Relaxed structures: FePtMn2

In FePtMn2, every Fe atom was replaced by Cu, Mo, Ru or Pd. Each began in the structure of FePtMn2, and the atoms and the lattice relaxed within its symmetry.

RuPtMn2 (F-43m), held on the lattice of FePtMn2, spin-polarized, relaxed in PBEsol (GPAW) (doubtful):
{"group": "F-43m", "cell": {"a": 5.867}, "sites": [["Mn", "4b", 0, 0, 0.5], ["Mn", "4d", 0.25, 0.25, 0.75], ["Pt", "4c", 0.25, 0.25, 0.25], ["Ru", "4a", 0, 0, 0]]}
